Relaxed structures from a DFT study of interstitial N in MgO (Fm-3m)

They can include metastable forms and reference structures, such as a clean host or a free molecule. Learned potentials proposed many of the starting structures, and made any amorphous part.

A periodic cell (Mg39NO39, charge +3), relaxed in HSE06:
79
Lattice="-6.306 4.204 6.306 -6.306 -6.306 4.204 6.306 4.204 6.306" pbc="T T T"
O -2.141 -2.116 2.065
Mg -2.153 -0.006 2.085
O -0.147 0.005 2.075
Mg -4.187 -4.054 4.038
O -4.208 -2.077 4.184
Mg -2.091 -2.073 4.151
Mg -4.208 0.018 4.186
O -2.143 0.02 4.211
O -4.209 2.149 4.235
Mg -2.131 2.112 4.184
O 0.017 2.092 4.154
Mg -0.154 0.066 4.333
Mg 2.11 2.078 4.263
O -3.981 -4.457 6.064
Mg -6.405 -4.228 6.263
O -6.265 -2.149 6.253
O -2.094 -2.078 6.265
Mg -4.192 -1.979 6.253
Mg -6.314 -0.015 6.263
O -4.218 0.007 6.274
Mg -2.118 0.009 6.31
O -0.028 0.013 6.328
Mg -4.198 2.028 6.313
O -6.286 2.129 6.298
O -2.116 2.143 6.302
Mg -0.004 2.116 6.314
O 2.091 2.108 6.301
N -3.696 4.711 7.883
O -2.356 4.428 8.168
O -4.197 -2.164 8.316
Mg -6.271 -2.13 8.336
Mg -6.457 1.945 8.327
O -8.419 -2.107 8.361
Mg -2.104 -2.109 8.383
O -6.311 -0.054 8.359
Mg -4.217 -0.057 8.394
Mg -8.413 -0.013 8.359
O -2.108 -0.026 8.389
Mg -0.018 -0.008 8.397
O -4.21 1.962 8.392
Mg -2.128 2.014 8.377
Mg 2.098 2.124 8.363
O -0.046 2.153 8.391
Mg 0.131 4.222 8.381
O 2.114 4.21 8.403
Mg -4.788 3.635 8.957
Mg -8.253 -2.074 10.34
O -8.347 0.057 10.437
O -6.236 2.179 10.419
O -0.043 4.222 10.447
O -6.277 -2.102 10.494
Mg -4.189 -2.112 10.477
O -2.124 -2.112 10.47
Mg -0.098 -2.093 10.506
Mg -6.279 0.004 10.456
O -4.202 -0.046 10.493
Mg -2.109 -0.026 10.479
O 0.021 -0.012 10.494
O -2.117 2.129 10.456
Mg -0.02 2.114 10.47
O -2.109 6.298 10.454
Mg 0.007 6.32 10.508
Mg -4.148 1.948 10.618
O -4.208 4.213 10.622
Mg -2.127 4.224 10.569
O -10.286 -1.88 10.746
O -6.273 0.006 12.578
Mg -4.189 -0.02 12.607
O -2.126 0.013 12.582
Mg -8.251 0.15 12.559
Mg -6.282 2.135 12.59
O -4.201 2.086 12.595
Mg -2.081 2.1 12.584
Mg -4.215 4.214 12.625
O -2.088 4.202 12.597
Mg -2.122 6.313 12.586
Mg -4.202 2.102 14.572
O -6.265 2.102 14.729
O -4.214 4.187 14.68

A periodic cell (Mg39NO39, charge +2, net moment 1 μB), relaxed in HSE06:
79
Lattice="-6.306 4.204 6.306 -6.306 -6.306 4.204 6.306 4.204 6.306" pbc="T T T"
Mg -0.005 -0.006 0.006
O -2.115 -2.18 2.118
Mg -2.087 -0.26 2.105
O -0.034 0.016 2.115
Mg -4.189 -4.23 4.184
Mg -2.117 -2.152 4.232
O -4.207 -2.117 4.208
Mg -4.228 -0.009 4.222
O -2.113 0.008 4.191
Mg -0.003 -0.014 4.212
O -4.253 2.095 4.248
O -0.034 2.089 4.191
Mg 2.113 2.094 4.243
Mg -2.098 2.087 4.49
Mg -6.056 -4.224 6.324
O -4.146 -4.217 6.317
O -6.326 -2.127 6.308
Mg -4.189 -2.091 6.309
O -2.12 -2.104 6.301
Mg -6.3 0.011 6.307
O -4.218 -0.006 6.31
Mg -2.116 -0.029 6.333
O -0.009 -0.007 6.304
O -6.327 2.1 6.334
Mg 0.018 2.097 6.346
O 2.093 2.102 6.33
O -4.211 4.186 6.326
Mg -2.119 4.209 6.349
O -0.016 4.189 6.325
Mg 2.089 4.198 6.312
Mg -4.246 2.096 6.355
O -2.112 2.091 6.395
O 4.193 4.226 6.35
O -8.421 -2.167 8.375
Mg -6.312 -2.125 8.416
O -4.213 -2.115 8.415
Mg -2.116 -2.137 8.393
Mg -8.421 -0.017 8.423
O -6.323 -0.031 8.408
Mg -4.243 -0.024 8.397
O -2.116 -0.02 8.357
Mg 0.014 -0.024 8.391
Mg 2.079 2.05 8.426
Mg -6.299 2.06 8.427
O -4.224 2.077 8.433
Mg -2.116 2.103 8.419
O 0.001 2.088 8.426
Mg -4.193 4.164 8.427
O -2.121 4.182 8.431
Mg -0.059 4.167 8.425
O 2.125 4.224 8.424
Mg -2.12 -0.017 10.274
O -8.424 -0.032 10.503
Mg -6.352 -0.023 10.486
O -4.198 -0.015 10.544
O 0.01 -0.017 10.5
O -6.326 2.082 10.52
Mg -4.224 2.086 10.52
O -2.113 2.077 10.53
Mg 0.003 2.089 10.513
O -4.216 4.193 10.524
Mg -2.118 4.216 10.499
O -0.017 4.197 10.515
O -2.121 6.304 10.533
Mg -0.054 6.3 10.554
O -1.719 0.185 12.267
Mg -8.43 -0.014 12.623
O -6.414 -0.016 12.62
Mg -4.52 0 12.602
O -4.191 2.048 12.618
Mg -6.357 2.117 12.615
Mg -2.114 2.313 12.609
Mg -4.234 4.211 12.614
O -2.115 4.241 12.613
Mg -2.116 6.286 12.609
N -2.556 -0.193 12.996
O -6.328 2.088 14.713
Mg -4.225 2.074 14.728
O -4.21 4.17 14.705

A periodic cell (Mg39NO39, charge +1, net moment 2 μB), relaxed in HSE06:
79
Lattice="-6.306 4.204 6.306 -6.306 -6.306 4.204 6.306 4.204 6.306" pbc="T T T"
Mg -0.01 -0.002 0.013
O -2.119 -2.169 2.121
Mg -2.129 -0.239 2.129
O -0.039 0.007 2.117
Mg -4.198 -4.222 4.184
O -4.21 -2.122 4.213
Mg -2.12 -2.145 4.246
Mg -4.226 -0.018 4.219
O -2.117 -0.047 4.25
Mg -0.02 -0.012 4.212
O -0.035 2.091 4.194
Mg 2.104 2.092 4.238
O -4.258 2.086 4.255
Mg -2.126 2.081 4.442
Mg -6.103 -4.212 6.309
O -4.165 -4.22 6.321
O -6.273 -2.074 6.314
Mg -4.196 -2.089 6.314
O -2.116 -2.122 6.324
Mg -6.295 0.006 6.312
O -4.211 0 6.32
Mg -2.117 -0.036 6.333
O -0.01 -0.011 6.309
O -6.335 2.099 6.338
Mg -4.249 2.093 6.346
Mg 0.005 2.093 6.333
O 2.087 2.093 6.321
O -4.211 4.187 6.321
Mg -2.116 4.211 6.335
O -0.018 4.189 6.314
Mg 2.087 4.194 6.326
O 4.191 4.211 6.348
O -2.117 2.093 6.37
O -8.421 -2.143 8.392
Mg -6.315 -2.119 8.409
O -4.212 -2.117 8.425
Mg -2.117 -2.139 8.407
Mg -8.421 -0.013 8.427
O -6.32 -0.02 8.418
Mg -4.237 -0.022 8.406
O -2.118 -0.024 8.376
Mg 0.013 -0.023 8.396
Mg -6.305 2.069 8.429
O -4.227 2.082 8.428
Mg -2.118 2.107 8.41
O -0.019 2.075 8.414
Mg 2.06 2.058 8.424
Mg -4.204 4.17 8.423
O -2.123 4.195 8.413
Mg -0.044 4.16 8.423
O 2.047 4.153 8.422
Mg -2.11 -0.012 10.313
O -8.424 -0.024 10.512
Mg -6.342 -0.02 10.497
O -4.201 -0.015 10.546
O 0.032 -0.016 10.474
O -6.321 2.081 10.523
Mg -4.214 2.088 10.523
O -2.116 2.127 10.478
Mg -0.003 2.093 10.514
O -4.223 4.197 10.521
Mg -2.115 4.21 10.491
O -0.019 4.198 10.521
O -2.12 6.297 10.531
Mg -0.041 6.293 10.554
O -1.721 0.364 12.236
Mg -8.424 -0.016 12.624
O -6.379 -0.015 12.62
Mg -4.451 -0.026 12.635
Mg -6.34 2.107 12.62
O -4.199 2.061 12.617
Mg -2.107 2.294 12.608
Mg -4.234 4.205 12.614
O -2.116 4.234 12.615
Mg -2.119 6.284 12.612
N -2.444 -0.325 12.943
O -6.326 2.084 14.719
Mg -4.22 2.072 14.72
O -4.205 4.172 14.703

A periodic cell (Mg39NO39, net moment 1 μB), relaxed in HSE06:
79
Lattice="-6.306 4.204 6.306 -6.306 -6.306 4.204 6.306 4.204 6.306" pbc="T T T"
Mg -0.015 0.008 0.015
O -2.12 -2.14 2.123
O -0.021 -0.004 2.122
Mg -2.139 -0.142 2.164
Mg -4.199 -4.225 4.183
O -4.211 -2.127 4.218
Mg -2.121 -2.139 4.244
Mg -4.226 -0.015 4.219
Mg -0.021 -0.017 4.219
O -0.005 2.087 4.219
Mg 2.103 2.09 4.239
O -2.115 -0.097 4.295
O -4.293 2.079 4.289
Mg -2.114 2.04 4.38
Mg -6.133 -4.219 6.331
O -4.17 -4.221 6.323
Mg -4.199 -2.091 6.316
O -2.116 -2.135 6.338
O -6.246 -2.046 6.32
Mg -6.302 0 6.314
O -4.211 -0.001 6.331
Mg -2.119 -0.039 6.336
O -0.01 -0.013 6.319
O -6.342 2.097 6.342
Mg -4.245 2.091 6.335
Mg 0.004 2.09 6.328
O 2.093 2.086 6.319
O -4.209 4.186 6.322
Mg -2.115 4.201 6.316
O -0.02 4.189 6.311
Mg 2.088 4.194 6.334
O 4.187 4.207 6.34
O -2.111 2.089 6.353
O -8.416 -2.131 8.404
Mg -6.317 -2.12 8.405
O -4.209 -2.119 8.429
Mg -2.117 -2.135 8.421
Mg -8.422 -0.016 8.416
O -6.329 -0.011 8.419
Mg -4.24 -0.018 8.409
O -2.121 -0.023 8.387
Mg 0.013 -0.022 8.402
Mg -6.318 2.084 8.426
O -4.23 2.089 8.416
Mg -2.118 2.104 8.407
O -0.024 2.073 8.406
Mg 2.066 2.067 8.427
O 2.021 4.12 8.425
Mg -4.205 4.175 8.42
O -2.12 4.201 8.402
Mg -0.038 4.159 8.424
Mg -2.129 -0.001 10.361
O 0.071 -0.019 10.437
O -2.128 2.158 10.449
O -8.422 -0.018 10.511
Mg -6.338 -0.018 10.496
O -4.231 -0.011 10.505
O -6.32 2.08 10.523
Mg -4.214 2.091 10.516
Mg -0.011 2.079 10.521
O -4.223 4.199 10.519
Mg -2.115 4.204 10.498
O -0.024 4.196 10.522
O -2.119 6.291 10.535
Mg -0.036 6.293 10.552
O -1.633 0.347 12.182
Mg -8.422 -0.018 12.624
O -6.37 -0.017 12.617
Mg -4.411 -0.027 12.611
Mg -6.335 2.101 12.622
O -4.225 2.093 12.609
Mg -2.11 2.215 12.6
Mg -4.225 4.194 12.617
O -2.115 4.214 12.615
Mg -2.118 6.295 12.63
N -2.513 -0.254 12.964
O -6.327 2.082 14.717
Mg -4.212 2.058 14.715
O -4.196 4.177 14.699

A periodic cell (Mg39NO39, charge -1), relaxed in HSE06:
79
Lattice="-6.306 4.204 6.306 -6.306 -6.306 4.204 6.306 4.204 6.306" pbc="T T T"
Mg -0.018 0.002 0.019
O -2.125 -2.096 2.094
Mg -2.128 -0.018 2.125
O -0.077 -0.034 2.108
Mg -4.283 -4.189 4.019
Mg -2.119 -2.154 4.221
O -4.237 -2.099 4.184
Mg -4.211 -0.015 4.222
O -2.128 -0.009 4.221
Mg -0.012 0.033 4.208
O -4.216 2.087 4.212
Mg -2.141 2.116 4.256
O -0.113 2.121 4.311
Mg 2.078 2.119 4.357
O -4.259 4.159 6.24
Mg -6.47 -4.192 6.327
Mg -4.252 -2.152 6.346
O -2.087 -2.093 6.332
O -6.414 -2.028 6.309
Mg -6.31 0.006 6.309
O -4.209 -0.007 6.31
Mg -2.125 -0.005 6.31
O -0.021 0.011 6.325
O -6.316 2.1 6.318
Mg -4.215 2.118 6.333
O -2.139 2.113 6.343
Mg -0.053 2.123 6.339
O 2.088 2.119 6.348
O 0.002 4.212 6.333
O 4.187 4.214 6.321
N -4.596 -4.117 6.689
O -8.438 -2.097 8.405
Mg -6.32 -2.104 8.415
Mg -2.132 -2.094 8.423
Mg -8.378 0.005 8.379
O -6.276 0.023 8.375
Mg -4.213 0.016 8.408
O -2.123 0.016 8.413
Mg -0.051 0.003 8.396
Mg -6.314 2.118 8.425
O -4.218 2.132 8.425
Mg -2.124 2.125 8.425
O -0.005 2.091 8.422
Mg 2.091 2.119 8.403
Mg 0.01 4.185 8.423
O 2.093 4.21 8.417
Mg -4.235 4.323 8.441
O -4.211 -2.027 8.503
O -2.029 4.16 8.459
O -8.24 0.014 10.345
Mg -4.219 -2.071 10.534
Mg -8.448 -2.024 10.549
Mg -6.274 0.009 10.476
O -4.209 0.028 10.529
Mg -2.132 0.009 10.505
O -0.048 0.003 10.487
O -6.303 2.124 10.528
Mg -4.217 2.122 10.518
O -2.121 2.1 10.526
Mg -0.025 2.109 10.536
Mg -2.113 4.209 10.522
O 0.003 4.214 10.522
O -2.076 6.316 10.546
O -4.205 4.172 10.588
Mg 0.019 6.309 10.553
O -9.89 -0.183 12
O -6.257 0.011 12.634
Mg -4.212 0.009 12.625
O -2.157 0.001 12.625
Mg -6.302 2.132 12.616
O -4.219 2.108 12.633
Mg -2.139 2.13 12.624
Mg -4.22 4.209 12.633
O -2.122 4.231 12.617
Mg -2.098 6.317 12.631
Mg -8.214 0.018 12.686
O -6.327 2.106 14.717
Mg -4.218 2.086 14.711
O -4.232 4.208 14.675

A periodic cell (Mg39NO39, charge -2, net moment 1 μB), relaxed in HSE06:
79
Lattice="-6.306 4.204 6.306 -6.306 -6.306 4.204 6.306 4.204 6.306" pbc="T T T"
O -2.129 -2.127 2.129
Mg -2.133 -0.076 2.137
O 0.007 -0.062 2.127
Mg -4.194 -4.248 4.203
O -4.221 -2.136 4.23
Mg -2.133 -2.132 4.237
Mg -4.228 -0.029 4.226
Mg -0.04 -0.013 4.231
Mg 2.069 2.095 4.23
O -2.119 -0.098 4.298
O -4.298 2.073 4.286
Mg -2.136 2.072 4.276
O -0.005 2.09 4.272
O -4.223 -4.229 6.334
Mg -4.194 -2.104 6.346
O -2.12 -2.145 6.342
Mg -6.309 0.008 6.34
O -4.165 0.032 6.331
Mg -2.122 -0.03 6.343
O -0.03 -0.027 6.333
O -6.354 2.075 6.328
Mg -4.229 2.078 6.327
O -2.101 2.08 6.33
Mg -0.012 2.078 6.335
O 2.08 2.075 6.335
O -4.169 4.129 6.325
O 4.188 4.128 6.313
Mg -6.302 4.156 6.306
Mg -2.115 4.191 6.318
O -0.021 4.182 6.325
Mg -6.333 -4.282 6.382
Mg 2.082 4.172 6.353
O -6.08 -1.878 6.547
Mg -6.305 -2.098 8.448
Mg -2.116 -2.138 8.441
Mg -8.422 -0.014 8.416
Mg -4.24 -0.025 8.421
O -2.131 -0.039 8.425
Mg -0.005 -0.049 8.398
Mg -6.331 2.083 8.434
O -4.281 2.073 8.374
Mg -2.147 2.092 8.391
O -0.039 2.059 8.415
Mg 2.051 2.052 8.446
O 2.007 4.101 8.433
Mg -4.212 4.172 8.426
O -2.115 4.25 8.358
Mg -0.041 4.151 8.44
O -8.431 -2.092 8.465
O -4.171 -2.132 8.493
O -6.345 0.036 8.485
O 0.227 -0.248 10.284
O -2.346 2.334 10.271
Mg -2.186 -0.093 10.526
O -8.426 -0.003 10.524
Mg -6.329 -0.017 10.533
O -4.266 -0.027 10.508
O -6.336 2.086 10.546
Mg -4.246 2.104 10.502
O -4.287 4.243 10.534
Mg -2.145 4.213 10.504
O -0.03 4.186 10.53
O -2.131 6.272 10.524
Mg -0.034 6.267 10.529
Mg -0.075 2.034 10.574
O -1.172 0.944 11.662
Mg -8.439 -0.021 12.623
O -6.342 -0.034 12.62
Mg -4.28 -0.037 12.645
Mg -6.33 2.072 12.628
O -4.266 2.106 12.627
Mg -4.225 4.185 12.616
O -2.125 4.192 12.623
Mg -2.134 6.271 12.634
Mg -2.185 2.085 12.693
N -2.335 -0.236 12.845
O -6.343 2.016 14.675
Mg -4.24 2.073 14.74
O -4.167 4.181 14.669

A periodic cell (Mg39NO39, charge -3), relaxed in HSE06:
79
Lattice="-6.306 4.204 6.306 -6.306 -6.306 4.204 6.306 4.204 6.306" pbc="T T T"
O -2.133 -2.134 2.126
O -0.012 -0.091 2.141
Mg -2.124 -0.006 2.134
Mg -4.211 -4.288 4.222
O -4.174 -2.12 4.211
Mg -2.134 -2.133 4.238
Mg -4.169 0.02 4.225
Mg -0.064 0.022 4.22
Mg -2.13 2.088 4.211
Mg 2.034 2.101 4.225
O -2.117 -0.092 4.308
O -4.296 2.07 4.291
O -0.022 2.093 4.306
Mg -6.426 -4.151 6.24
O -4.231 -4.224 6.329
O -4.168 0.009 6.33
O -6.366 2.028 6.32
Mg -4.225 2.053 6.333
O -2.106 2.059 6.348
Mg -0.023 2.058 6.343
O 2.079 2.062 6.339
Mg -6.32 4.058 6.335
O -4.15 4.079 6.345
O 4.187 4.098 6.327
Mg -2.135 4.159 6.335
Mg -4.211 -2.116 6.382
O -2.136 -2.148 6.355
Mg -6.322 -0.035 6.365
Mg -2.119 -0.031 6.36
O -0.04 -0.037 6.359
O -0.03 4.178 6.354
Mg 2.114 4.188 6.366
O -6.064 -1.885 6.721
Mg -8.425 -0.053 8.414
Mg -0.015 -0.075 8.44
O -2.126 -0.034 8.446
O -4.334 2.046 8.353
Mg 2.113 2.048 8.395
Mg -6.362 2.07 8.437
Mg -2.18 2.073 8.435
O -0.016 2.076 8.389
O 2.007 4.098 8.44
Mg -4.254 4.161 8.443
O -2.121 4.236 8.379
Mg -0.042 4.199 8.401
O -8.445 -2.099 8.492
Mg -6.332 -2.121 8.538
O -4.143 -2.136 8.535
Mg -2.111 -2.134 8.477
O -6.368 0.044 8.524
Mg -4.246 -0.036 8.454
O 0.25 -0.434 10.287
O -2.566 2.352 10.269
Mg 0.182 2.258 10.353
O -8.444 -0.016 10.544
O -4.299 -0.04 10.523
Mg -4.366 2.08 10.527
Mg -2.184 4.185 10.516
O -0.009 4.215 10.509
O -4.343 4.275 10.545
O -2.143 6.25 10.524
Mg -0.038 6.255 10.52
Mg -6.351 -0.022 10.55
Mg -2.087 0.03 10.625
O -6.38 2.084 10.564
O -0.872 1.267 11.323
Mg -8.458 -0.026 12.639
O -6.347 -0.04 12.62
Mg -4.212 -0.028 12.648
Mg -2.087 1.985 12.557
Mg -6.348 2.064 12.647
O -4.3 2.099 12.643
Mg -4.229 4.152 12.613
O -2.126 4.174 12.62
Mg -2.142 6.252 12.625
N -2.252 -0.151 12.761
O -6.355 1.973 14.665
Mg -4.234 2.061 14.741
O -4.171 4.179 14.677

A periodic cell (Mg39NO39, charge +3), relaxed in DD-RSH-CAM:
79
Lattice="-6.306 4.204 6.306 -6.306 -6.306 4.204 6.306 4.204 6.306" pbc="T T T"
O -2.139 -2.113 2.062
Mg -2.147 -0.005 2.087
O -0.145 0.006 2.074
Mg -4.181 -4.054 4.039
O -4.209 -2.079 4.185
Mg -2.092 -2.072 4.15
Mg -4.204 0.016 4.188
O -2.141 0.022 4.212
O -4.207 2.148 4.234
Mg -2.131 2.115 4.184
O 0.018 2.091 4.152
Mg -0.153 0.065 4.333
Mg 2.111 2.077 4.279
O -3.969 -4.466 6.049
Mg -6.424 -4.23 6.258
O -6.267 -2.15 6.254
O -2.093 -2.081 6.267
Mg -4.194 -1.971 6.254
Mg -6.315 -0.013 6.263
O -4.217 0.004 6.274
Mg -2.115 0.007 6.311
O -0.027 0.013 6.326
Mg -4.194 2.014 6.313
O -6.282 2.132 6.3
O -2.112 2.143 6.3
Mg -0.002 2.117 6.318
O 2.095 2.109 6.308
N -3.689 4.718 7.876
O -2.365 4.441 8.155
O -4.201 -2.163 8.318
Mg -6.272 -2.133 8.335
Mg -6.455 1.945 8.33
O -8.423 -2.108 8.361
Mg -2.109 -2.114 8.383
O -6.309 -0.054 8.356
Mg -4.219 -0.053 8.394
Mg -8.413 -0.015 8.362
O -2.111 -0.033 8.389
Mg -0.02 -0.013 8.396
O -4.208 1.962 8.39
Mg -2.127 1.999 8.375
Mg 2.103 2.125 8.366
O -0.044 2.154 8.391
Mg 0.146 4.223 8.384
O 2.122 4.212 8.407
Mg -4.782 3.639 8.954
Mg -8.256 -2.067 10.34
O -8.334 0.069 10.428
O -6.239 2.178 10.423
O -0.041 4.221 10.448
O -6.282 -2.104 10.496
Mg -4.197 -2.112 10.479
O -2.136 -2.111 10.471
Mg -0.116 -2.091 10.507
Mg -6.276 -0.001 10.456
O -4.198 -0.047 10.492
Mg -2.107 -0.027 10.475
O 0.02 -0.011 10.49
O -2.12 2.128 10.455
Mg -0.023 2.114 10.47
O -2.11 6.297 10.458
Mg 0.008 6.319 10.51
Mg -4.154 1.949 10.615
O -4.206 4.215 10.625
Mg -2.125 4.225 10.584
O -10.273 -1.866 10.754
O -6.28 0.006 12.579
Mg -4.196 -0.019 12.605
O -2.137 0.014 12.579
Mg -8.255 0.148 12.555
Mg -6.283 2.135 12.592
O -4.202 2.085 12.589
Mg -2.082 2.1 12.584
Mg -4.215 4.215 12.625
O -2.088 4.202 12.603
Mg -2.119 6.314 12.587
Mg -4.205 2.101 14.558
O -6.266 2.1 14.731
O -4.216 4.187 14.681

A periodic cell (Mg39NO39, charge +2, net moment 1 μB), relaxed in DD-RSH-CAM:
79
Lattice="-6.306 4.204 6.306 -6.306 -6.306 4.204 6.306 4.204 6.306" pbc="T T T"
O -2.106 -2.156 2.108
Mg -2.118 -0.22 2.121
O -0.033 0.004 2.116
Mg -4.198 -4.219 4.186
O -4.206 -2.125 4.208
Mg -2.113 -2.143 4.24
Mg -4.22 -0.095 4.211
O -2.116 -0.014 4.241
Mg -0.003 -0.027 4.215
O -4.248 2.093 4.243
O -0.002 2.088 4.199
Mg 2.104 2.091 4.235
Mg -1.962 2.082 4.494
Mg -6.106 -4.214 6.299
O -4.172 -4.225 6.312
O -6.286 -2.093 6.307
Mg -4.198 -2.097 6.316
O -2.124 -2.117 6.317
Mg -6.287 0.008 6.296
O -4.205 0.018 6.304
Mg -2.112 -0.041 6.34
O -0.006 -0.008 6.313
O -6.276 2.098 6.278
O 2.094 2.097 6.323
Mg -6.309 4.196 6.31
O -4.206 4.17 6.31
Mg -2.116 4.214 6.341
O -0.02 4.19 6.309
Mg 2.084 4.183 6.31
O 4.19 4.212 6.349
O -2.111 2.091 6.389
Mg 0.036 2.094 6.367
Mg -4.201 2.097 6.46
O -8.424 -2.166 8.395
Mg -6.304 -2.108 8.403
O -4.215 -2.113 8.417
Mg -2.129 -2.126 8.402
Mg -8.417 -0.004 8.414
O -6.321 -0.013 8.402
Mg -4.235 -0.028 8.41
O -2.115 -0.025 8.384
Mg 0.008 -0.019 8.4
Mg -6.306 2.073 8.434
O -4.224 2.084 8.45
Mg -2.1 2.103 8.431
O -0.008 2.079 8.427
Mg 2.071 2.061 8.418
Mg -4.198 4.18 8.435
O -2.122 4.19 8.423
Mg -0.048 4.157 8.42
O 2.051 4.179 8.421
Mg -2.095 -0.013 10.325
O -8.429 -0.023 10.499
Mg -6.372 -0.021 10.465
O -4.206 -0.019 10.516
O 0.022 -0.019 10.489
O -6.325 2.077 10.522
Mg -4.216 2.094 10.519
O -2.108 2.102 10.507
Mg -0.003 2.083 10.517
O -4.221 4.19 10.527
Mg -2.126 4.199 10.497
O -0.004 4.219 10.511
O -2.145 6.299 10.532
Mg -0.161 6.298 10.508
O -1.776 0.271 12.321
Mg -4.515 -0.023 12.472
Mg -8.444 -0.015 12.608
O -6.405 -0.015 12.618
O -4.208 2.041 12.622
Mg -6.354 2.116 12.618
Mg -2.095 2.282 12.605
Mg -4.231 4.211 12.609
O -2.111 4.23 12.612
Mg -2.125 6.284 12.615
N -2.581 -0.257 13.055
O -6.316 2.068 14.712
Mg -4.216 2.15 14.715
O -4.205 4.183 14.701

A periodic cell (Mg39NO39, charge +1, net moment 2 μB), relaxed in DD-RSH-CAM:
79
Lattice="-6.306 4.204 6.306 -6.306 -6.306 4.204 6.306 4.204 6.306" pbc="T T T"
Mg -0.015 -0.002 0.012
O -2.119 -2.172 2.12
Mg -2.127 -0.24 2.128
O -0.035 0.011 2.115
Mg -4.197 -4.227 4.181
O -4.209 -2.126 4.213
Mg -2.12 -2.141 4.246
Mg -4.229 -0.019 4.221
Mg -0.025 -0.015 4.212
O -0.037 2.088 4.195
Mg 2.104 2.092 4.238
O -2.123 -0.049 4.25
O -4.26 2.083 4.253
Mg -2.129 2.078 4.443
Mg -6.102 -4.208 6.309
O -4.168 -4.218 6.32
O -6.275 -2.073 6.313
Mg -4.2 -2.087 6.316
O -2.118 -2.122 6.322
Mg -6.292 0.004 6.312
O -4.212 -0.001 6.325
Mg -2.118 -0.038 6.33
O -0.01 -0.012 6.314
O -6.332 2.095 6.338
Mg -4.249 2.093 6.342
Mg 0.008 2.094 6.335
O 2.089 2.087 6.318
O -4.216 4.186 6.326
Mg -2.12 4.213 6.335
O -0.025 4.189 6.315
Mg 2.082 4.192 6.332
O 4.187 4.215 6.345
O -2.114 2.093 6.372
O -8.422 -2.145 8.392
Mg -6.318 -2.122 8.412
O -4.213 -2.117 8.428
Mg -2.119 -2.14 8.404
Mg -8.424 -0.014 8.428
O -6.321 -0.019 8.421
Mg -4.238 -0.022 8.406
O -2.119 -0.024 8.372
Mg 0.014 -0.024 8.399
Mg -6.305 2.069 8.428
O -4.228 2.084 8.426
Mg -2.117 2.108 8.411
O -0.016 2.075 8.414
Mg 2.06 2.064 8.424
Mg -4.199 4.172 8.425
O -2.115 4.196 8.414
Mg -0.034 4.159 8.421
O 2.051 4.153 8.427
Mg -2.105 -0.008 10.307
O -8.421 -0.022 10.512
Mg -6.338 -0.022 10.499
O -4.196 -0.017 10.544
O 0.035 -0.013 10.476
O -6.323 2.077 10.521
Mg -4.215 2.085 10.526
O -2.114 2.129 10.479
Mg 0.001 2.096 10.513
O -4.225 4.196 10.521
Mg -2.118 4.21 10.491
O -0.023 4.199 10.519
O -2.118 6.296 10.533
Mg -0.038 6.295 10.556
O -1.72 0.367 12.233
Mg -8.426 -0.016 12.625
O -6.382 -0.016 12.622
Mg -4.452 -0.029 12.633
Mg -6.341 2.106 12.617
O -4.198 2.059 12.62
Mg -2.106 2.298 12.608
Mg -4.235 4.201 12.613
O -2.115 4.235 12.616
Mg -2.116 6.285 12.614
N -2.431 -0.313 12.93
O -6.329 2.084 14.716
Mg -4.221 2.07 14.723
O -4.207 4.177 14.702

A periodic cell (Mg39NO39, net moment 1 μB), relaxed in DD-RSH-CAM:
79
Lattice="-6.306 4.204 6.306 -6.306 -6.306 4.204 6.306 4.204 6.306" pbc="T T T"
Mg -0.014 0.009 0.013
O -2.12 -2.139 2.123
O -0.024 -0.005 2.122
Mg -2.14 -0.152 2.165
Mg -4.201 -4.224 4.181
O -4.21 -2.127 4.217
Mg -2.123 -2.138 4.247
Mg -4.227 -0.015 4.221
Mg -0.019 -0.017 4.219
O -0.006 2.087 4.22
Mg 2.102 2.089 4.238
O -2.114 -0.099 4.296
O -4.297 2.078 4.294
Mg -2.114 2.037 4.386
Mg -6.14 -4.217 6.328
O -4.176 -4.221 6.323
Mg -4.202 -2.092 6.317
O -2.118 -2.135 6.34
O -6.242 -2.043 6.318
Mg -6.3 -0.004 6.315
O -4.211 -0.003 6.334
Mg -2.12 -0.042 6.338
O -0.01 -0.015 6.32
O -6.343 2.094 6.342
Mg -4.247 2.091 6.335
Mg 0.006 2.09 6.328
O 2.093 2.085 6.318
O -4.208 4.186 6.322
Mg -2.115 4.203 6.318
O -0.019 4.19 6.311
Mg 2.089 4.194 6.332
O 4.188 4.207 6.34
O -2.111 2.088 6.352
O -8.414 -2.131 8.405
Mg -6.316 -2.12 8.404
O -4.208 -2.12 8.429
Mg -2.117 -2.136 8.421
Mg -8.424 -0.015 8.417
O -6.329 -0.01 8.42
Mg -4.24 -0.018 8.411
O -2.121 -0.023 8.39
Mg 0.015 -0.021 8.404
Mg -6.317 2.083 8.425
O -4.232 2.091 8.414
Mg -2.118 2.106 8.407
O -0.023 2.075 8.403
Mg 2.064 2.069 8.426
O 2.019 4.117 8.425
Mg -4.207 4.177 8.419
O -2.12 4.202 8.401
Mg -0.037 4.158 8.425
Mg -2.125 0.002 10.362
O 0.074 -0.017 10.433
O -2.125 2.162 10.445
O -8.424 -0.017 10.511
Mg -6.34 -0.017 10.494
O -4.232 -0.011 10.505
O -6.321 2.081 10.522
Mg -4.213 2.091 10.515
Mg -0.007 2.081 10.518
O -4.222 4.198 10.52
Mg -2.113 4.203 10.495
O -0.023 4.198 10.523
O -2.119 6.29 10.534
Mg -0.035 6.293 10.555
O -1.642 0.35 12.185
Mg -8.421 -0.018 12.624
O -6.364 -0.017 12.616
Mg -4.413 -0.028 12.61
Mg -6.336 2.101 12.622
O -4.226 2.093 12.608
Mg -2.105 2.219 12.597
Mg -4.225 4.193 12.618
O -2.114 4.211 12.616
Mg -2.118 6.292 12.628
N -2.509 -0.249 12.962
O -6.327 2.082 14.715
Mg -4.21 2.057 14.714
O -4.196 4.179 14.699
